Relaxed structures: In8P7As

In In8P7As, every In atom was replaced by Al or Ga. Each began in the structure of In8P7As, and the atoms and the lattice relaxed within its symmetry.

Al8P7As (Cm), relaxed in r2SCAN (VASP):
{"group": "Cm", "cell": {"a": 13.466, "b": 7.774, "c": 6.732, "beta": 109.47}, "sites": [["Al", "2a", 0.0036, 0.5, 0.0028], ["Al", "2a", 0.2484, 0, 0.4904], ["Al", "2a", 0.2503, 0.5, 0.5024], ["Al", "2a", 0.4998, 0.5, 0], ["Al", "4b", 0.0001, 0.2502, 0.4999], ["Al", "4b", 0.2489, 0.2552, 0.0022], ["As", "2a", 0.3123, 0, 0.8742], ["P", "2a", 0.0616, 0, 0.3735], ["P", "2a", 0.0634, 0.5, 0.3769], ["P", "2a", 0.3127, 0.5, 0.8753], ["P", "4b", 0.0624, 0.2498, 0.8749], ["P", "4b", 0.3126, 0.2518, 0.3752]]}

Al8P7As (Cm), relaxed in PBE (VASP):
{"group": "Cm", "cell": {"a": 13.554, "b": 7.825, "c": 6.776, "beta": 109.47}, "sites": [["Al", "2a", 0.0002, 0, 0.0001], ["Al", "2a", 0.2498, 0, 0.4973], ["Al", "2a", 0.2518, 0.5, 0.5104], ["Al", "2a", 0.496, 0, 0.9969], ["Al", "4b", 0.2512, 0.2444, 0.9976], ["Al", "4b", 0.4999, 0.2498, 0.5002], ["As", "2a", 0.1877, 0.5, 0.1258], ["P", "2a", 0.1872, 0, 0.1246], ["P", "2a", 0.4366, 0, 0.623], ["P", "2a", 0.4385, 0.5, 0.6267], ["P", "4b", 0.1874, 0.248, 0.6247], ["P", "4b", 0.4376, 0.2503, 0.1252]]}

Ga8P7As (Cm), relaxed in r2SCAN (VASP):
{"group": "Cm", "cell": {"a": 13.413, "b": 7.744, "c": 6.705, "beta": 109.48}, "sites": [["As", "2a", 0.1876, 0.5, 0.1256], ["Ga", "2a", 0.0003, 0, 0], ["Ga", "2a", 0.2498, 0, 0.4974], ["Ga", "2a", 0.2516, 0.5, 0.5099], ["Ga", "2a", 0.4961, 0, 0.997], ["Ga", "4b", 0.2511, 0.2446, 0.9979], ["Ga", "4b", 0.5, 0.2498, 0.5001], ["P", "2a", 0.1873, 0, 0.1247], ["P", "2a", 0.4367, 0, 0.6232], ["P", "2a", 0.4384, 0.5, 0.6265], ["P", "4b", 0.1875, 0.2481, 0.625], ["P", "4b", 0.4375, 0.2501, 0.1249]]}

Ga8P7As (Cm), relaxed in PBE (VASP):
{"group": "Cm", "cell": {"a": 13.555, "b": 7.825, "c": 6.777, "beta": 109.48}, "sites": [["As", "2a", 0.1877, 0.5, 0.1257], ["Ga", "2a", 0.0003, 0, 0.0001], ["Ga", "2a", 0.2497, 0, 0.4968], ["Ga", "2a", 0.2518, 0.5, 0.5107], ["Ga", "2a", 0.496, 0, 0.997], ["Ga", "4b", 0.2512, 0.2442, 0.9975], ["Ga", "4b", 0.4999, 0.2497, 0.5002], ["P", "2a", 0.1873, 0, 0.1244], ["P", "2a", 0.4365, 0, 0.6232], ["P", "2a", 0.4385, 0.5, 0.6267], ["P", "4b", 0.1875, 0.248, 0.6249], ["P", "4b", 0.4375, 0.2501, 0.1251]]}

Ga8P7As (Cm), held on the lattice of In8P7As, relaxed in r2SCAN (VASP):
{"group": "Cm", "cell": {"a": 14.525, "b": 8.385, "c": 7.262, "beta": 109.48}, "sites": [["As", "2a", 0.1876, 0.5, 0.1252], ["Ga", "2a", 0.0002, 0, 0.9991], ["Ga", "2a", 0.25, 0, 0.4979], ["Ga", "2a", 0.2513, 0.5, 0.5088], ["Ga", "2a", 0.4966, 0, 0.998], ["Ga", "4b", 0.2511, 0.2447, 0.9979], ["Ga", "4b", 0.4999, 0.2496, 0.5], ["P", "2a", 0.1878, 0, 0.1244], ["P", "2a", 0.4366, 0, 0.624], ["P", "2a", 0.438, 0.5, 0.6267], ["P", "4b", 0.1878, 0.2483, 0.6258], ["P", "4b", 0.4372, 0.2494, 0.1243]]}

Ga8P7As (Cm), held on the lattice of In8P7As, relaxed in PBE (VASP):
{"group": "Cm", "cell": {"a": 14.665, "b": 8.466, "c": 7.332, "beta": 109.48}, "sites": [["As", "2a", 0.1876, 0.5, 0.1252], ["Ga", "2a", 0.0002, 0, 0.9991], ["Ga", "2a", 0.2499, 0, 0.4975], ["Ga", "2a", 0.2516, 0.5, 0.5094], ["Ga", "2a", 0.4962, 0, 0.9977], ["Ga", "4b", 0.2511, 0.2443, 0.9976], ["Ga", "4b", 0.4999, 0.2495, 0.5003], ["P", "2a", 0.1878, 0, 0.1243], ["P", "2a", 0.4365, 0, 0.624], ["P", "2a", 0.4381, 0.5, 0.6269], ["P", "4b", 0.1879, 0.2482, 0.6258], ["P", "4b", 0.4371, 0.2493, 0.1243]]}
